Relaxed structures: Sn2Ge11Si3

The amount of Al in Sn2Ge11Si3 was varied, by putting it in place of one Ge atom (site 1 of 11) in cells of 64, 32 and 16 atoms. In each cell the atoms and the lattice relaxed.

Sn2Ge11Si3 (Pm), relaxed in r2SCAN (our DFT code):
{"group": "Pm", "cell": {"a": 7.046, "b": 4.059, "c": 13.467, "beta": 99.92}, "sites": [["Ge", "1a", 0.2342, 0, 0.7498], ["Ge", "1a", 0.3097, 0, 0.9358], ["Ge", "1a", 0.4922, 0, 0.4906], ["Ge", "1a", 0.7398, 0, 0.2529], ["Ge", "1a", 0.8121, 0, 0.4382], ["Ge", "1a", 0.999, 0, 0.995], ["Ge", "1b", 0.0042, 0.5, 0.5009], ["Ge", "1b", 0.4974, 0.5, 0.9997], ["Ge", "1b", 0.5584, 0.5, 0.1896], ["Ge", "1b", 0.7693, 0.5, 0.7529], ["Ge", "1b", 0.8131, 0.5, 0.9374], ["Si", "1b", 0.0634, 0.5, 0.6867], ["Si", "1b", 0.2657, 0.5, 0.2585], ["Si", "1b", 0.3121, 0.5, 0.4354], ["Sn", "1a", 0.0679, 0, 0.1906], ["Sn", "1a", 0.5614, 0, 0.686]]}

Sn2Ge11Si3 (Pm), relaxed in PBEsol (our DFT code):
{"group": "Pm", "cell": {"a": 7.035, "b": 4.057, "c": 13.446, "beta": 99.93}, "sites": [["Ge", "1a", 0.2338, 0, 0.7497], ["Ge", "1a", 0.3096, 0, 0.9358], ["Ge", "1a", 0.4917, 0, 0.4904], ["Ge", "1a", 0.7397, 0, 0.2529], ["Ge", "1a", 0.8123, 0, 0.4384], ["Ge", "1a", 0.9988, 0, 0.9951], ["Ge", "1b", 0.0042, 0.5, 0.5007], ["Ge", "1b", 0.4971, 0.5, 0.9996], ["Ge", "1b", 0.5586, 0.5, 0.1895], ["Ge", "1b", 0.7697, 0.5, 0.7529], ["Ge", "1b", 0.8129, 0.5, 0.9376], ["Si", "1b", 0.0638, 0.5, 0.6864], ["Si", "1b", 0.266, 0.5, 0.2587], ["Si", "1b", 0.3119, 0.5, 0.4356], ["Sn", "1a", 0.0685, 0, 0.1908], ["Sn", "1a", 0.5614, 0, 0.686]]}

Sn2Ge11Si3 (Pm), relaxed in vdW-DF3-opt2 (Quantum ESPRESSO):
{"group": "Pm", "cell": {"a": 7.072, "b": 4.079, "c": 13.511, "beta": 99.89}, "sites": [["Ge", "1a", 0.2338, 0, 0.7498], ["Ge", "1a", 0.309, 0, 0.9359], ["Ge", "1a", 0.4925, 0, 0.4905], ["Ge", "1a", 0.7396, 0, 0.2528], ["Ge", "1a", 0.8129, 0, 0.4383], ["Ge", "1a", 0.9981, 0, 0.995], ["Ge", "1b", 0.0048, 0.5, 0.5008], ["Ge", "1b", 0.4965, 0.5, 0.9995], ["Ge", "1b", 0.5585, 0.5, 0.1896], ["Ge", "1b", 0.7695, 0.5, 0.7527], ["Ge", "1b", 0.8125, 0.5, 0.9374], ["Si", "1b", 0.0639, 0.5, 0.6865], ["Si", "1b", 0.2658, 0.5, 0.2587], ["Si", "1b", 0.3128, 0.5, 0.4356], ["Sn", "1a", 0.0683, 0, 0.1908], ["Sn", "1a", 0.5616, 0, 0.6861]]}

Sn2Ge11Si3 (Pm), relaxed in HSE06 (our DFT code):
{"group": "Pm", "cell": {"a": 7.038, "b": 4.066, "c": 13.467, "beta": 100.01}, "sites": [["Ge", "1a", 0.2343, 0, 0.7496], ["Ge", "1a", 0.3102, 0, 0.9359], ["Ge", "1a", 0.492, 0, 0.4908], ["Ge", "1a", 0.7398, 0, 0.2527], ["Ge", "1a", 0.8125, 0, 0.4384], ["Ge", "1a", 0.9988, 0, 0.9953], ["Ge", "1b", 0.0045, 0.5, 0.5009], ["Ge", "1b", 0.4976, 0.5, 0.9997], ["Ge", "1b", 0.5584, 0.5, 0.1898], ["Ge", "1b", 0.7679, 0.5, 0.7524], ["Ge", "1b", 0.8136, 0.5, 0.9374], ["Si", "1b", 0.0635, 0.5, 0.6868], ["Si", "1b", 0.2644, 0.5, 0.2582], ["Si", "1b", 0.3124, 0.5, 0.4353], ["Sn", "1a", 0.0683, 0, 0.1908], ["Sn", "1a", 0.5618, 0, 0.6861]]}

Sn2Ge11Si3 (Pm), relaxed in LDA (CP2K):
{"group": "Pm", "cell": {"a": 6.938, "b": 4.002, "c": 13.267, "beta": 99.98}, "sites": [["Ge", "1a", 0.2351, 0, 0.7501], ["Ge", "1a", 0.3101, 0, 0.9361], ["Ge", "1a", 0.4928, 0, 0.4911], ["Ge", "1a", 0.7403, 0, 0.2528], ["Ge", "1a", 0.8121, 0, 0.4381], ["Ge", "1a", 0.9991, 0, 0.9951], ["Ge", "1b", 0.0036, 0.5, 0.5007], ["Ge", "1b", 0.4977, 0.5, 0.9997], ["Ge", "1b", 0.5592, 0.5, 0.1893], ["Ge", "1b", 0.7679, 0.5, 0.7528], ["Ge", "1b", 0.8131, 0.5, 0.9374], ["Si", "1b", 0.0633, 0.5, 0.6867], ["Si", "1b", 0.265, 0.5, 0.2579], ["Si", "1b", 0.312, 0.5, 0.4357], ["Sn", "1a", 0.0675, 0, 0.1903], ["Sn", "1a", 0.5614, 0, 0.6862]]}

Al substituting for Ge (site 1 of 11) in Sn2Ge11Si3 (Pm), 2.27% Al, relaxed in r2SCAN (our DFT code):
64
Lattice="-7.0466 8.1004 -0.0086 -7.0466 -8.1004 -0.0086 4.7139 0 13.2876" pbc="T T T"
Sn -7.008 -4.061 2.515
Ge -10.607 -2.027 2.502
Ge -3.55 -2.019 2.508
Sn -7.015 0 2.518
Sn 0.046 0 2.506
Ge -10.607 2.027 2.502
Ge -3.55 2.019 2.508
Sn -7.008 4.061 2.515
Ge -9.474 0 3.345
Si -5.784 -6.089 3.441
Ge -2.422 -4.05 3.352
Si -5.778 -2.028 3.419
Ge -2.401 0 3.36
Si -5.778 2.028 3.419
Ge -2.422 4.05 3.352
Si -5.784 6.089 3.441
Si -5.857 -6.068 5.784
Ge -2.343 -4.049 5.813
Si -5.866 -2.021 5.768
Ge -9.391 0 5.806
Ge -2.345 0 5.813
Si -5.866 2.021 5.768
Ge -2.343 4.049 5.813
Si -5.857 6.068 5.784
Ge -4.721 -4.04 6.507
Ge -11.767 0 6.508
Ge -4.719 0 6.504
Ge -4.721 4.04 6.507
Ge -8.186 -2.025 6.647
Ge -8.186 2.025 6.647
Ge -1.136 -2.024 6.653
Ge -1.136 2.024 6.653
Sn -4.698 -4.041 9.094
Si -8.208 -2.018 9.114
Si -1.154 -2.026 9.119
Sn -4.693 0 9.092
Sn 2.364 0 9.12
Si -8.208 2.018 9.114
Si -1.154 2.026 9.119
Sn -4.698 4.041 9.094
Ge -3.388 -6.056 10.012
Ge -0.1 -4.056 9.968
Ge -3.377 -2.023 10.007
Ge -7.129 0 9.969
Ge -0.092 0 9.967
Ge -3.377 2.023 10.007
Ge -0.1 4.056 9.968
Ge -3.388 6.056 10.012
Ge -0.015 -4.067 12.437
Ge -7.047 0 12.434
Ge 0.006 0 12.436
Ge -0.015 4.067 12.437
Ge -3.522 -6.074 12.454
Ge -3.495 -2.026 12.454
Ge -3.495 2.026 12.454
Ge -3.522 6.074 12.454
Ge -2.343 -4.059 13.204
Al -9.38 0 13.183
Ge -2.323 0 13.211
Ge -2.343 4.059 13.204
Ge -5.859 -2.01 13.264
Ge 1.169 -2.048 13.27
Ge -5.859 2.01 13.264
Ge 1.169 2.048 13.27

Al substituting for Ge (site 1 of 11) in Sn2Ge11Si3 (Pm), 2.27% Al, relaxed in PBEsol (our DFT code):
64
Lattice="-7.0367 8.1027 -0.0158 -7.0367 -8.1027 -0.0158 4.7209 0 13.283" pbc="T T T"
Sn -6.994 -4.062 2.509
Ge -10.587 -2.029 2.488
Ge -3.542 -2.021 2.499
Sn -7.001 0 2.513
Sn 0.054 0 2.509
Ge -10.587 2.029 2.488
Ge -3.542 2.021 2.499
Sn -6.994 4.062 2.509
Ge -2.418 -4.05 3.35
Ge -9.465 0 3.334
Ge -2.418 4.05 3.35
Si -5.772 -6.09 3.436
Si -5.768 -2.028 3.413
Ge -2.402 0 3.351
Si -5.768 2.028 3.413
Si -5.772 6.09 3.436
Si -5.843 -6.069 5.778
Ge -2.331 -4.05 5.809
Si -5.854 -2.022 5.76
Ge -9.367 0 5.796
Ge -2.328 0 5.81
Si -5.854 2.022 5.76
Ge -2.331 4.05 5.809
Si -5.843 6.069 5.778
Ge -4.709 -4.04 6.492
Ge -11.747 0 6.486
Ge -4.709 0 6.486
Ge -4.709 4.04 6.492
Ge -8.169 -2.025 6.633
Ge -1.128 -2.026 6.645
Ge -8.169 2.025 6.633
Ge -1.128 2.026 6.645
Sn -4.685 -4.041 9.078
Si -8.184 -2.019 9.095
Si -1.139 -2.027 9.106
Sn -4.676 0 9.079
Sn 2.371 0 9.115
Si -8.184 2.019 9.095
Si -1.139 2.027 9.106
Sn -4.685 4.041 9.078
Ge -3.374 -6.056 10.002
Ge -0.096 -4.057 9.96
Ge -3.361 -2.025 9.997
Ge -7.12 0 9.955
Ge -0.091 0 9.958
Ge -3.361 2.025 9.997
Ge -0.096 4.057 9.96
Ge -3.374 6.056 10.002
Ge -3.504 -6.075 12.445
Ge 0.001 -4.069 12.426
Ge -3.474 -2.026 12.444
Ge -7.011 0 12.423
Ge 0.026 0 12.427
Ge -3.474 2.026 12.444
Ge 0.001 4.069 12.426
Ge -3.504 6.075 12.445
Ge -2.325 -4.06 13.195
Al -9.355 0 13.16
Ge -2.306 0 13.201
Ge -2.325 4.06 13.195
Ge -5.838 -2.014 13.251
Ge 1.176 -2.049 13.262
Ge -5.838 2.014 13.251
Ge 1.176 2.049 13.262

Al substituting for Ge (site 1 of 11) in Sn2Ge11Si3 (Pm), 2.27% Al, relaxed in HSE06 (our DFT code):
64
Lattice="-7.0567 8.1177 -0.0102 -7.0567 -8.1177 -0.0102 4.7237 0 13.2976" pbc="T T T"
Sn -7.017 -4.069 2.517
Ge -10.622 -2.031 2.502
Ge -3.556 -2.023 2.51
Sn -7.023 0 2.521
Sn 0.048 0 2.513
Ge -10.622 2.031 2.502
Ge -3.556 2.023 2.51
Sn -7.017 4.069 2.517
Ge -9.485 0 3.345
Si -5.793 -6.101 3.442
Ge -2.423 -4.058 3.353
Si -5.788 -2.032 3.419
Ge -2.403 0 3.361
Si -5.788 2.032 3.419
Ge -2.423 4.058 3.353
Si -5.793 6.101 3.442
Si -5.865 -6.081 5.786
Ge -2.345 -4.057 5.818
Si -5.875 -2.026 5.77
Ge -9.404 0 5.81
Ge -2.348 0 5.819
Si -5.875 2.026 5.77
Ge -2.345 4.057 5.818
Si -5.865 6.081 5.786
Ge -4.726 -4.048 6.511
Ge -11.783 0 6.509
Ge -4.725 0 6.507
Ge -4.726 4.048 6.511
Ge -8.195 -2.029 6.648
Ge -8.195 2.029 6.648
Ge -1.135 -2.029 6.656
Ge -1.135 2.029 6.656
Sn -4.703 -4.049 9.099
Si -8.215 -2.023 9.117
Si -1.151 -2.031 9.124
Sn -4.697 0 9.097
Sn 2.369 0 9.126
Si -8.215 2.023 9.117
Si -1.151 2.031 9.124
Sn -4.703 4.049 9.099
Ge -3.392 -6.07 10.013
Ge -0.097 -4.065 9.973
Ge -3.381 -2.027 10.009
Ge -7.136 0 9.97
Ge -0.09 0 9.972
Ge -3.381 2.027 10.009
Ge -0.097 4.065 9.973
Ge -3.392 6.07 10.013
Ge -0.011 -4.076 12.446
Ge -7.053 0 12.44
Ge 0.01 0 12.446
Ge -0.011 4.076 12.446
Ge -3.524 -6.087 12.462
Ge -3.497 -2.03 12.463
Ge -3.497 2.03 12.463
Ge -3.524 6.087 12.462
Ge -2.343 -4.068 13.214
Al -9.39 0 13.194
Ge -2.322 0 13.221
Ge -2.343 4.068 13.214
Ge 1.172 -2.051 13.279
Ge -5.865 -2.015 13.271
Ge -5.865 2.015 13.271
Ge 1.172 2.051 13.279

Al substituting for Ge (site 1 of 11) in Sn2Ge11Si3 (Pm), 2.27% Al, relaxed in LDA (CP2K):
64
Lattice="-6.94 7.9821 -0.0048 -6.94 -7.9821 -0.0048 4.6356 0 13.0878" pbc="T T T"
Sn -6.906 -4.001 2.479
Ge -10.443 -1.998 2.466
Ge -3.494 -1.99 2.469
Sn -6.913 0 2.48
Sn 0.04 0 2.468
Ge -10.443 1.998 2.466
Ge -3.494 1.99 2.469
Sn -6.906 4.001 2.479
Ge -2.383 -3.99 3.302
Ge -9.329 0 3.299
Ge -2.364 0 3.31
Ge -2.383 3.99 3.302
Si -5.701 -6 3.386
Si -5.696 -1.998 3.363
Si -5.696 1.998 3.363
Si -5.701 6 3.386
Si -5.772 -5.979 5.705
Ge -2.31 -3.99 5.726
Si -5.782 -1.991 5.689
Ge -9.252 0 5.723
Ge -2.313 0 5.726
Si -5.782 1.991 5.689
Ge -2.31 3.99 5.726
Si -5.772 5.979 5.705
Ge -4.649 -3.98 6.419
Ge -11.589 0 6.425
Ge -4.647 0 6.417
Ge -4.649 3.98 6.419
Ge -8.07 -1.995 6.551
Ge -1.126 -1.995 6.552
Ge -8.07 1.995 6.551
Ge -1.126 1.995 6.552
Sn -4.633 -3.98 8.961
Si -8.09 -1.988 8.983
Si -1.141 -1.996 8.983
Sn -4.628 0 8.961
Sn 2.325 0 8.984
Si -8.09 1.988 8.983
Si -1.141 1.996 8.983
Sn -4.633 3.98 8.961
Ge -0.098 -3.997 9.822
Ge -7.019 0 9.828
Ge -0.089 0 9.821
Ge -0.098 3.997 9.822
Ge -3.352 -5.966 9.865
Ge -3.339 -1.993 9.86
Ge -3.339 1.993 9.86
Ge -3.352 5.966 9.865
Ge -3.477 -5.986 12.272
Ge -0.02 -4.009 12.254
Ge -3.447 -1.998 12.272
Ge -6.945 0 12.258
Ge 0 0 12.254
Ge -3.447 1.998 12.272
Ge -0.02 4.009 12.254
Ge -3.477 5.986 12.272
Ge -2.313 -4.001 13.012
Al -9.245 0 12.998
Ge -2.295 0 13.018
Ge -2.313 4.001 13.012
Ge -5.773 -1.982 13.071
Ge 1.144 -2.019 13.073
Ge -5.773 1.982 13.071
Ge 1.144 2.019 13.073

Al substituting for Ge (site 1 of 11) in Sn2Ge11Si3 (Pm), 4.55% Al, relaxed in r2SCAN (our DFT code):
32
Lattice="0 -8.0667 0 7.0778 -4.0333 0.021 -2.3196 4.0333 13.3099" pbc="T T T"
Ge 3.509 -6.045 2.525
Sn 0.042 -4.033 2.521
Ge 3.509 -2.022 2.525
Sn 0.04 0 2.51
Ge 4.658 -8.067 3.377
Ge 4.672 -4.033 3.392
Si 1.287 -6.061 3.461
Si 1.287 -2.006 3.461
Ge 4.733 -8.067 5.842
Si 1.198 -6.046 5.803
Ge 4.725 -4.033 5.847
Si 1.198 -2.021 5.803
Ge 2.354 -8.067 6.543
Ge 2.352 -4.033 6.537
Ge -1.13 -6.051 6.673
Ge -1.13 -2.016 6.673
Sn 2.361 -4.033 9.11
Si -1.146 -2.019 9.145
Sn 2.383 0 9.139
Si -1.146 2.019 9.145
Ge -0.071 -4.033 10.007
Ge -0.076 0 10.001
Ge 3.703 -6.03 10.064
Ge 3.703 -2.037 10.064
Ge 3.567 -6.057 12.498
Ge 0 -4.033 12.471
Ge 3.567 -2.01 12.498
Ge 0.021 0 12.475
Ge 4.748 -4.033 13.248
Al 4.762 -8.067 13.251
Ge 1.208 -6.023 13.298
Ge 1.208 -2.044 13.298

Al substituting for Ge (site 1 of 11) in Sn2Ge11Si3 (Pm), 4.55% Al, relaxed in PBEsol (our DFT code):
32
Lattice="0 -8.0473 0 7.0744 -4.0236 0.0196 -2.3212 4.0236 13.2899" pbc="T T T"
Ge 3.507 -6.029 2.518
Sn 0.045 -4.024 2.519
Ge 3.507 -2.018 2.518
Sn 0.043 0 2.507
Ge 4.659 -8.047 3.368
Ge 4.675 -4.024 3.385
Si 1.289 -6.047 3.458
Si 1.289 -2 3.458
Ge 4.73 -8.047 5.831
Si 1.193 -6.031 5.796
Ge 4.722 -4.024 5.838
Si 1.193 -2.016 5.796
Ge 2.351 -8.047 6.529
Ge 2.348 -4.024 6.521
Ge -1.129 -6.037 6.663
Ge -1.129 -2.011 6.663
Sn 2.353 -4.024 9.091
Si -1.144 -2.013 9.127
Sn 2.382 0 9.123
Si -1.144 2.013 9.127
Ge 3.704 -6.012 10.049
Ge -0.075 -4.024 9.992
Ge 3.704 -2.035 10.049
Ge -0.074 0 9.983
Ge 3.554 -6.043 12.484
Ge -0.01 -4.024 12.453
Ge 3.554 -2.005 12.484
Ge 0.017 0 12.456
Al 4.753 -8.047 13.231
Ge 4.743 -4.024 13.227
Ge 1.2 -6.007 13.279
Ge 1.2 -2.04 13.279

Al substituting for Ge (site 1 of 11) in Sn2Ge11Si3 (Pm), 4.55% Al, relaxed in HSE06 (our DFT code):
32
Lattice="0 -8.1142 0 7.058 -4.0571 0.0186 -2.3178 4.0571 13.3218" pbc="T T T"
Ge 3.5 -6.081 2.528
Sn 0.046 -4.057 2.529
Ge 3.5 -2.034 2.528
Sn 0.051 0 2.528
Ge 4.637 -8.114 3.376
Ge 4.651 -4.057 3.389
Si 1.268 -6.093 3.459
Si 1.268 -2.022 3.459
Ge 4.722 -8.114 5.846
Si 1.197 -6.081 5.806
Si 1.197 -2.034 5.806
Ge 4.717 -4.057 5.852
Ge 2.339 -8.114 6.545
Ge 2.338 -4.057 6.542
Ge -1.129 -6.086 6.674
Ge -1.129 -2.028 6.674
Sn 2.362 -4.057 9.121
Si -1.144 -2.03 9.146
Sn 2.372 0 9.145
Si -1.144 2.03 9.146
Ge -0.078 -4.057 10.013
Ge -0.086 0 10.01
Ge 3.68 -6.071 10.064
Ge 3.68 -2.044 10.064
Ge 3.564 -6.093 12.506
Ge 0.009 -4.057 12.479
Ge 3.564 -2.021 12.506
Ge 0.017 0 12.488
Al 4.742 -8.114 13.274
Ge 1.202 -6.063 13.314
Ge 4.721 -4.057 13.263
Ge 1.202 -2.051 13.314

Al substituting for Ge (site 1 of 11) in Sn2Ge11Si3 (Pm), 4.55% Al, relaxed in LDA (CP2K):
32
Lattice="0 -7.9668 0 6.9625 -3.9834 0.0136 -2.2953 3.9834 13.1064" pbc="T T T"
Ge 3.455 -5.97 2.48
Sn 0.039 -3.983 2.48
Ge 3.455 -1.997 2.48
Sn 0.037 0 2.477
Ge 4.58 -7.967 3.316
Ge 4.592 -3.983 3.333
Si 1.255 -5.984 3.398
Si 1.255 -1.983 3.398
Ge 4.65 -7.967 5.744
Si 1.172 -5.97 5.716
Si 1.172 -1.997 5.716
Ge 4.643 -3.983 5.75
Ge 2.31 -7.967 6.444
Ge 2.309 -3.983 6.442
Ge -1.124 -5.976 6.567
Ge -1.124 -1.991 6.567
Sn 2.322 -3.983 8.969
Si -1.136 -1.994 9.002
Sn 2.335 0 8.996
Si -1.136 1.994 9.002
Ge -0.081 0 9.847
Ge 3.621 -5.957 9.903
Ge -0.071 -3.983 9.852
Ge 3.621 -2.009 9.903
Ge 3.499 -5.984 12.302
Ge -0.008 -3.983 12.277
Ge 3.499 -1.983 12.302
Ge 0.009 0 12.284
Ge 4.654 -3.983 13.04
Al 4.672 -7.967 13.053
Ge 1.175 -5.95 13.094
Ge 1.175 -2.016 13.094

Al substituting for Ge (site 1 of 11) in Sn2Ge11Si3 (Pm), 9.09% Al, relaxed in r2SCAN (our DFT code):
16
Lattice="0 -4.0431 0 -7.0811 0 -0.0346 2.2952 0 -13.2972" pbc="T T T"
Ge -1.264 -2.022 -10.799
Sn -4.719 0 -10.819
Si -3.494 -2.022 -9.866
Ge -0.102 0 -9.947
Si -3.572 -2.022 -7.52
Ge -0.035 0 -7.478
Ge -2.419 0 -6.799
Ge -5.904 -2.022 -6.662
Si -5.908 -2.022 -4.185
Sn -2.386 0 -4.208
Ge -1.068 -2.022 -3.268
Ge -4.838 0 -3.327
Ge -4.753 0 -0.85
Ge -1.22 -2.022 -0.842
Ge -3.561 -2.022 -0.05
Al -0.027 0 -0.106

Al substituting for Ge (site 1 of 11) in Sn2Ge11Si3 (Pm), 9.09% Al, relaxed in PBEsol (our DFT code):
16
Lattice="0 -4.037 0 -7.0702 0 -0.0362 2.2886 0 -13.2752" pbc="T T T"
Ge -1.263 -2.018 -10.785
Sn -4.708 0 -10.805
Ge -0.101 0 -9.933
Si -3.49 -2.018 -9.849
Si -3.57 -2.018 -7.507
Ge -0.034 0 -7.466
Ge -2.418 0 -6.792
Ge -5.895 -2.018 -6.652
Si -5.895 -2.018 -4.182
Sn -2.384 0 -4.205
Ge -1.065 -2.018 -3.261
Ge -4.832 0 -3.321
Ge -1.224 -2.018 -0.836
Ge -4.75 0 -0.846
Al -0.032 0 -0.108
Ge -3.561 -2.018 -0.05

Al substituting for Ge (site 1 of 11) in Sn2Ge11Si3 (Pm), 9.09% Al, relaxed in vdW-DF3-opt2 (Quantum ESPRESSO):
16
Lattice="0 -4.0612 0 -7.0992 0 -0.0395 2.2923 0 -13.3559" pbc="T T T"
Ge -1.273 -2.031 -10.852
Sn -4.732 0 -10.881
Ge -0.107 0 -9.991
Si -3.511 -2.031 -9.91
Si -3.581 -2.031 -7.555
Ge -0.031 0 -7.512
Ge -2.426 0 -6.833
Ge -5.92 -2.031 -6.693
Si -5.923 -2.031 -4.209
Sn -2.399 0 -4.231
Ge -1.075 -2.031 -3.282
Ge -4.859 0 -3.338
Ge -4.776 0 -0.85
Ge -1.22 -2.031 -0.845
Ge -3.573 -2.031 -0.056
Al -0.039 0 -0.11

Al substituting for Ge (site 1 of 11) in Sn2Ge11Si3 (Pm), 9.09% Al, relaxed in HSE06 (our DFT code):
16
Lattice="0 -4.0426 0 -7.1027 0 -0.0385 2.295 0 -13.2948" pbc="T T T"
Ge -1.275 -2.021 -10.799
Sn -4.741 0 -10.811
Si -3.508 -2.021 -9.872
Ge -0.107 0 -9.95
Si -3.587 -2.021 -7.521
Ge -0.036 0 -7.474
Ge -2.428 0 -6.804
Ge -5.922 -2.021 -6.666
Si -5.928 -2.021 -4.187
Sn -2.402 0 -4.207
Ge -1.073 -2.021 -3.276
Ge -4.855 0 -3.33
Ge -1.235 -2.021 -0.844
Ge -4.768 0 -0.847
Ge -3.571 -2.021 -0.053
Al -0.02 0 -0.102

Al substituting for Ge (site 1 of 11) in Sn2Ge11Si3 (Pm), 9.09% Al, relaxed in LDA (CP2K):
16
Lattice="0 -3.9873 0 -6.975 0 -0.0309 2.2669 0 -13.1044" pbc="T T T"
Sn -4.646 0 -10.655
Ge -1.234 -1.994 -10.644
Ge -0.094 0 -9.803
Si -3.44 -1.994 -9.729
Si -3.516 -1.994 -7.405
Ge -0.033 0 -7.37
Ge -2.378 0 -6.692
Ge -5.817 -1.994 -6.566
Si -5.819 -1.994 -4.124
Sn -2.35 0 -4.146
Ge -4.758 0 -3.275
Ge -1.063 -1.994 -3.226
Ge -1.199 -1.994 -0.833
Ge -4.678 0 -0.833
Al -0.023 0 -0.094
Ge -3.504 -1.994 -0.047
